Relaxed structures: ScIn3O6

In ScIn3O6, a fraction x of the In atoms was replaced by Al. Every composition used one cell of 10 atoms with 3 of these sites, and the atoms and the lattice relaxed.

ScIn3O6 (R3), relaxed in PBEsol (VASP):
{"group": "R3", "cell": {"a": 5.464, "c": 14.504}, "sites": [["In", "3a", 0, 0, 0.1422], ["In", "3a", 0, 0, 0.3562], ["In", "3a", 0, 0, 0.6414], ["O", "9b", 0.0375, 0.3587, 0.9166], ["O", "9b", 0.0431, 0.671, 0.4185], ["Sc", "3a", 0, 0, 0.855]]}

ScIn3O6 (R3), relaxed in PBE (CP2K):
{"group": "R3", "cell": {"a": 5.546, "c": 14.717}, "sites": [["In", "3a", 0, 0, 0.3595], ["In", "3a", 0, 0, 0.6433], ["In", "3a", 0, 0, 0.8584], ["O", "9b", 0.005, 0.7112, 0.2478], ["O", "9b", 0.0147, 0.3101, 0.7501], ["Sc", "3a", 0, 0, 0.145]]}

ScAlIn2O6 (R3), relaxed in r2SCAN (VASP):
{"group": "R3", "cell": {"a": 5.297, "c": 14.027}, "sites": [["Al", "3a", 0, 0, 0.6501], ["In", "3a", 0, 0, 0.1431], ["In", "3a", 0, 0, 0.3576], ["O", "9b", 0.0091, 0.7264, 0.7448], ["O", "9b", 0.0323, 0.3371, 0.2513], ["Sc", "3a", 0, 0, 0.861]]}

ScAlIn2O6 (R3), relaxed in PBE (CP2K):
{"group": "R3", "cell": {"a": 5.366, "c": 14.181}, "sites": [["Al", "3a", 0, 0, 0.3506], ["In", "3a", 0, 0, 0.6421], ["In", "3a", 0, 0, 0.858], ["O", "9b", 0.0049, 0.3626, 0.082], ["O", "9b", 0.0613, 0.6742, 0.9215], ["Sc", "3a", 0, 0, 0.1387]]}
